Computed properties of LaPrS2Cl2 (P4mm)

LaPrS2Cl2 was built from PrTeCl (P4/nmm) by replacing Te by S, then making a 1 + 1 superlattice of Pr and La (001) planes.

Method
Structure relaxed by PBEsol in the program VASP. Also run on that structure: LDA+U+SOC (VASP; U = 6 eV on Pr f). Relaxed separately: the machine-learned potential PET-OMat-S.

Computing times, on virtual CPUs of a shared AMD EPYC server
Method | k-points | One run
PBEsol (VASP) | 10×10×5 | 2 min on 8 CPUs
LDA+U+SOC (VASP) | 10×10×5 | 12 min on 12 CPUs
r2SCAN (VASP) | 10×10×5 | 4.4 min on 16 CPUs
MGGAC (VASP) | 10×10×5 | 29 min on 4 CPUs
M06-SX (VASP) | 5×5×3 | 8.8 min on 16 CPUs
PET-OMat-S | n/a | under 1 s on 1 CPU
One run is the wall time to compute the 6-atom cell from scratch, at fixed geometry with those k-points, plus any analysis of its bands, orbitals and charges, which differs between methods.

The formation energy's elemental references include the S8 molecule. PBEsol: Without U the 4f levels lie too near the Fermi level. LDA+U+SOC: An open 4f shell can settle in one of several states; the spins' axis needn't be the easy one; the orbital moments and any gap depend on which of an open shell's states the run finds, which needn't be the lowest. The spins were started parallel, and another order may lie lower. A review of the runs doubts the band gap and formation energy from r2SCAN (VASP), as the run may have ended in a false, metastable or unconverged electronic or spin state.

Structure
{"space_group": "P4mm (No. 99)", "abc_angstrom": [4.213, 4.213, 7.513], "angles": [90, 90, 90], "sites": [["Cl", "2c", 0, 0.5, 0.9974], ["S", "1b", 0.5, 0.5, 0.6447], ["S", "1a", 0, 0, 0.361], ["La", "1b", 0.5, 0.5, 0.2685], ["Pr", "1a", 0, 0, 0.731]]}

Properties
Property | Method and value
Band gap (eV) | PBEsol gives 0.00, LDA+U+SOC gives 0.73
Formation energy (eV/atom) | PBEsol gives −2.206, PET-OMat-S gives −2.253
Spin moment per atom (μB) | PBEsol gives 0.33, LDA+U+SOC gives 0.32
Volume per atom (Å³) | PBEsol gives 22.23, PET-OMat-S gives 23.64

It has no band gap in PBEsol, and the states at the Fermi level are mainly Pr f. The hybrid HSE06 in the program VASP has no result, as it failed a test of convergence.

Stability
At 0 K, PET-OMat-S finds no imaginary vibration in a supercell of 24 atoms.